Relaxed structures: Ga3Al2PAs4

In Ga3Al2PAs4, one As atom in 12 (next to 1 Al and 3 Ga) was replaced by Si, Sb or Te. All runs used one cell of 30 atoms, in which the atoms and the lattice relaxed.

Ga3Al2PAs4 (Cm), relaxed in r2SCAN:
{"group": "Cm", "cell": {"a": 6.892, "b": 19.908, "c": 3.98, "beta": 125.26}, "sites": [["Al", "4b", 0.003, 0.4031, 0.0029], ["As", "4b", 0.2498, 0.0986, 0.2499], ["As", "4b", 0.2503, 0.3013, 0.2503], ["Ga", "2a", 0.4878, 0.5, 0.9878], ["Ga", "4b", 0.0031, 0.2002, 0.0031], ["P", "2a", 0.2497, 0.5, 0.2497]]}

Ga3Al2PAs4 (Cm), relaxed in PBEsol:
{"group": "Cm", "cell": {"a": 6.883, "b": 19.881, "c": 3.974, "beta": 125.24}, "sites": [["Al", "4b", 0.4969, 0.0967, 0.9969], ["As", "4b", 0.2495, 0.1987, 0.7495], ["As", "4b", 0.2507, 0.4015, 0.7507], ["Ga", "2a", 0.0128, 0, 0.0128], ["Ga", "4b", 0.4968, 0.2998, 0.9968], ["P", "2a", 0.2495, 0, 0.7495]]}

Ga3Al2PAs4 (started in Cm), relaxed in HSE06:
{"group": "Imm2", "cell": {"a": 3.988, "b": 19.941, "c": 5.638}, "sites": [["Al", "4d", 0, 0.4033, 0.9968], ["As", "4d", 0, 0.0985, 0.7499], ["As", "4d", 0, 0.3015, 0.75], ["Ga", "2a", 0, 0, 0.0124], ["Ga", "4d", 0, 0.2002, 0.9969], ["P", "2b", 0, 0.5, 0.7506]]}

Si substituting for As (next to 1 Al and 3 Ga) in Ga3Al2PAs4 (Cm), 1 in 12, relaxed in r2SCAN:
30
Lattice="-3.982 0.0013 -5.6402 -7.93 -0.0009 5.6161 1.9907 9.9605 2.818" pbc="T T T"
Al -5.959 1.925 -2.844
Ga -1.978 9.954 -2.754
As -7.95 1.965 -1.421
As -3.974 1.961 -1.411
As -3.968 5.999 -1.429
P -3.973 9.958 -1.417
Ga -7.948 3.99 -0.03
Ga -3.96 3.994 -0.032
Al -3.964 8.023 -0.031
P -9.926 0.013 1.394
As -1.977 3.948 1.402
As -9.946 3.96 1.389
As -5.954 3.967 1.398
As -5.954 7.988 1.399
As -1.984 7.998 1.41
Al -9.908 1.941 2.779
Al -5.955 1.932 2.786
Ga -9.854 5.97 2.79
Ga -6 5.972 2.811
Ga -1.977 5.966 2.782
Ga -5.953 9.956 2.868
Ga -1.98 9.96 2.885
As -7.937 1.958 4.225
Si -7.945 6.002 4.215
As -3.975 5.998 4.209
P -3.971 9.959 4.217
Ga -7.92 4.039 5.546
Al -7.922 8.019 5.574
Al -3.963 8.027 5.608
As -5.954 7.992 7.033

Si substituting for As (next to 1 Al and 3 Ga) in Ga3Al2PAs4 (Cm), 1 in 12, relaxed in PBEsol:
30
Lattice="-3.9759 0.0015 -5.6345 -7.9141 -0.0015 5.6078 1.988 9.9446 2.8147" pbc="T T T"
Al -5.949 1.919 -2.842
Ga -1.973 9.938 -2.749
As -7.937 1.961 -1.418
As -3.966 1.956 -1.407
As -3.959 5.988 -1.433
Ga -7.933 3.985 -0.032
Ga -3.952 3.988 -0.034
Al -3.955 8.012 -0.034
P -9.907 0.012 1.387
As -1.971 3.941 1.398
As -9.93 3.954 1.384
As -5.942 3.962 1.394
As -5.941 7.975 1.398
As -1.978 7.986 1.41
Al -9.887 1.935 2.773
Al -5.944 1.927 2.78
Ga -9.833 5.96 2.783
Ga -5.99 5.962 2.807
Ga -1.973 5.954 2.777
Ga -5.941 9.94 2.864
Ga -1.975 9.943 2.884
As -7.921 1.954 4.223
Si -7.929 5.993 4.207
As -3.967 5.988 4.201
P -3.963 9.943 4.207
P 0.01 9.94 4.213
Ga -7.904 4.033 5.536
Al -7.906 8.008 5.563
Al -3.954 8.017 5.6
As -5.944 7.979 7.027

Si substituting for As (next to 1 Al and 3 Ga) in Ga3Al2PAs4 (Cm), 1 in 12, relaxed in HSE06:
30
Lattice="-3.9746 0.0014 -5.6364 -7.9644 0.0016 5.647 1.9849 9.9892 2.8175" pbc="T T T"
Al -5.969 1.928 -2.829
Ga -1.985 9.983 -2.752
As -7.962 1.969 -1.401
As -3.975 1.967 -1.404
As -3.971 6.021 -1.409
P -3.976 9.988 -1.403
Ga -7.963 4.002 -0.01
Ga -3.973 4.001 -0.019
Al -3.978 8.056 -0.017
Ga -3.984 0.002 0.082
P -9.948 0.016 1.426
P -5.976 0.001 1.422
As -9.962 3.974 1.42
As -5.965 3.972 1.417
As -1.982 3.956 1.417
As -5.968 8.015 1.415
As -1.991 8.027 1.422
Al -9.947 1.944 2.808
Al -5.979 1.935 2.806
Ga -9.906 5.99 2.822
Ga -6.024 5.989 2.824
Ga -1.994 5.985 2.79
Ga -5.979 9.985 2.892
As -3.992 6.02 4.23
As -7.962 1.966 4.25
Si -7.959 6.028 4.25
Ga -7.973 4.049 5.575
Al -7.974 8.049 5.603
Al -3.989 8.055 5.626
As -5.983 8.014 7.06

Sb substituting for As (next to 1 Al and 3 Ga) in Ga3Al2PAs4 (Cm), 1 in 12, relaxed in r2SCAN:
30
Lattice="-4.0033 -0.0006 -5.6572 -8.0045 0.0005 5.6557 2.0017 10.0123 2.8296" pbc="T T T"
Ga -2.102 6.003 -2.922
Al -6.014 1.928 -2.83
Ga -1.991 10.002 -2.745
As -8.011 1.966 -1.406
As -3.999 1.96 -1.421
As -4.02 6.032 -1.415
Ga -0.012 3.889 0.042
Ga -8.005 4.008 -0.024
Ga -3.991 3.989 -0.037
Al -3.992 8.087 -0.033
Ga -4.015 0.008 0.086
Al -0.011 8.202 0.054
P -10.003 0.046 1.414
P -6.01 0.008 1.427
P -1.997 0.008 1.411
As -10.006 3.955 1.409
As -5.985 3.962 1.383
As -2.021 3.958 1.438
As -5.987 8.057 1.388
As -2.021 8.056 1.443
Ga -5.909 6.003 2.731
Al -6.003 1.944 2.816
Al -9.996 1.951 2.823
Ga -1.996 6.001 2.816
Ga -6.002 10.01 2.902
As -8.002 1.93 4.243
Sb -8.007 6.035 4.245
As -3.982 6.035 4.235
Al -4.001 8.074 5.634
As -6.001 8.064 7.071

Sb substituting for As (next to 1 Al and 3 Ga) in Ga3Al2PAs4 (Cm), 1 in 12, relaxed in PBEsol:
30
Lattice="-3.9971 -0.0005 -5.6502 -7.9914 0.0004 5.6482 1.9987 9.9962 2.8259" pbc="T T T"
Ga -2.098 5.993 -2.919
Al -6.005 1.921 -2.828
Ga -1.987 9.985 -2.738
As -7.998 1.961 -1.401
As -3.993 1.953 -1.418
As -4.012 6.022 -1.413
Ga -0.013 3.883 0.042
Ga -7.993 4.002 -0.026
Ga -3.984 3.981 -0.039
Al -3.984 8.077 -0.035
Ga -4.009 0.007 0.09
Al -0.012 8.195 0.055
P -9.986 0.047 1.406
P -6.001 0.009 1.421
P -1.994 0.009 1.403
As -9.988 3.949 1.406
As -5.976 3.956 1.379
As -2.019 3.952 1.436
As -5.977 8.046 1.387
As -2.019 8.042 1.445
Ga -5.9 5.994 2.726
Al -9.979 1.946 2.818
Al -5.993 1.94 2.812
Ga -1.991 5.99 2.812
Ga -5.992 9.992 2.901
As -7.989 1.925 4.24
Sb -7.994 6.027 4.24
As -3.976 6.025 4.228
Al -3.995 8.064 5.625
As -5.989 8.052 7.064

Sb substituting for As (next to 1 Al and 3 Ga) in Ga3Al2PAs4 (Cm), 1 in 12, relaxed in HSE06:
30
Lattice="-4.0099 -0.0006 -5.6668 -8.02 0.0006 5.6669 2.005 10.0275 2.8345" pbc="T T T"
Ga -2.104 6.012 -2.926
Al -6.025 1.928 -2.836
Ga -1.994 10.017 -2.748
As -8.025 1.969 -1.409
As -4.007 1.963 -1.424
As -4.027 6.045 -1.415
Ga -0.012 3.897 0.041
Ga -8.02 4.014 -0.023
Ga -3.998 3.995 -0.036
Al -4 8.102 -0.033
Ga -4.022 0.008 0.087
Al -0.011 8.215 0.052
P -10.021 0.045 1.42
P -6.021 0.008 1.431
P -2.001 0.008 1.415
As -10.024 3.958 1.415
As -5.997 3.964 1.388
As -2.024 3.961 1.442
As -5.998 8.07 1.39
As -2.024 8.069 1.443
Ga -5.922 6.012 2.738
Al -6.014 1.944 2.821
Al -10.015 1.951 2.828
Ga -2 6.011 2.821
Ga -6.013 10.025 2.909
As -3.99 6.047 4.245
As -8.018 1.933 4.25
Sb -8.023 6.048 4.255
Al -4.01 8.089 5.644
As -6.013 8.077 7.083

Te substituting for As (next to 1 Al and 3 Ga) in Ga3Al2PAs4 (Cm), 1 in 12, relaxed in r2SCAN:
30
Lattice="-4.0584 -0.0021 -5.6568 -8.0895 0.0105 5.6375 2.0222 9.9904 2.8371" pbc="T T T"
Ga -2.225 5.997 -2.955
Al -6.089 1.918 -2.832
Al -2.032 1.924 -2.822
Ga -2.04 9.984 -2.702
As -8.104 1.96 -1.425
As -4.056 1.953 -1.434
As -4.089 6.029 -1.395
Ga -8.087 3.992 -0.039
Ga -4.047 3.968 -0.035
Al -4.048 8.093 -0.027
Ga -8.082 0.014 0.094
Ga -4.055 0.015 0.101
Ga -0.019 3.791 0.116
Al -0.02 8.231 0.093
P -10.118 0.047 1.378
P -6.072 0.017 1.405
P -2.029 0.017 1.397
As -6.065 3.944 1.374
As -10.103 3.951 1.392
As -2.063 3.961 1.434
As -2.053 8.044 1.428
As -6.069 8.068 1.378
Ga -5.885 6.003 2.668
Al -6.055 1.929 2.812
Ga -2.016 6.004 2.815
As -8.09 1.924 4.201
Te -8.096 6.025 4.218
As -4.018 6.035 4.24
Al -4.036 8.081 5.624
As -6.058 8.068 7.043

Te substituting for As (next to 1 Al and 3 Ga) in Ga3Al2PAs4 (Cm), 1 in 12, relaxed in PBEsol:
30
Lattice="-4.0579 0.0002 -5.6524 -8.0695 0.0048 5.6195 2.0248 9.9812 2.8288" pbc="T T T"
Ga -2.22 5.993 -2.951
Al -6.08 1.913 -2.838
Al -2.032 1.92 -2.822
Ga -2.036 9.978 -2.705
As -4.054 1.947 -1.435
As -8.092 1.954 -1.43
As -4.085 6.022 -1.397
Ga -8.07 3.988 -0.054
Ga -4.039 3.963 -0.042
Al -4.037 8.09 -0.037
Ga -8.064 0.012 0.084
Ga -4.048 0.012 0.096
Ga -0.017 3.792 0.112
Al -0.017 8.229 0.089
P -10.098 0.042 1.355
P -6.062 0.016 1.39
P -2.025 0.015 1.385
As -10.08 3.943 1.375
As -6.056 3.938 1.363
As -2.061 3.956 1.428
As -2.05 8.034 1.424
As -6.057 8.063 1.368
Ga -5.869 5.996 2.653
Al -6.038 1.923 2.799
Ga -2.007 5.995 2.806
As -8.072 1.915 4.185
Te -8.076 6.014 4.198
As -4.007 6.027 4.227
Al -4.018 8.075 5.604
As -6.035 8.057 7.025

Te substituting for As (next to 1 Al and 3 Ga) in Ga3Al2PAs4 (Cm), 1 in 12, relaxed in HSE06:
30
Lattice="-4.0364 -0.0034 -5.6526 -8.055 0.0074 5.64 2.0149 10.0301 2.8346" pbc="T T T"
Ga -2.21 6.018 -2.961
Al -6.057 1.923 -2.833
Al -2.022 1.927 -2.824
Ga -2.024 10.023 -2.709
As -8.066 1.969 -1.418
As -4.037 1.963 -1.425
As -4.065 6.054 -1.386
Ga -8.048 4.006 -0.04
Ga -4.025 3.987 -0.035
Al -4.026 8.122 -0.027
Ga -8.047 0.013 0.088
Ga -4.034 0.013 0.095
Ga -0.014 3.806 0.112
Al -0.016 8.265 0.089
P -10.071 0.044 1.389
P -6.046 0.012 1.412
P -2.017 0.016 1.405
As -10.05 3.956 1.405
As -6.038 3.951 1.383
As -2.05 3.974 1.442
As -6.041 8.096 1.383
As -2.041 8.074 1.433
Ga -5.858 6.022 2.661
Al -6.031 1.929 2.809
Ga -2.006 6.026 2.809
As -8.056 1.932 4.208
Te -8.059 6.052 4.231
As -4.003 6.059 4.246
Al -4.02 8.11 5.619
As -6.029 8.096 7.05
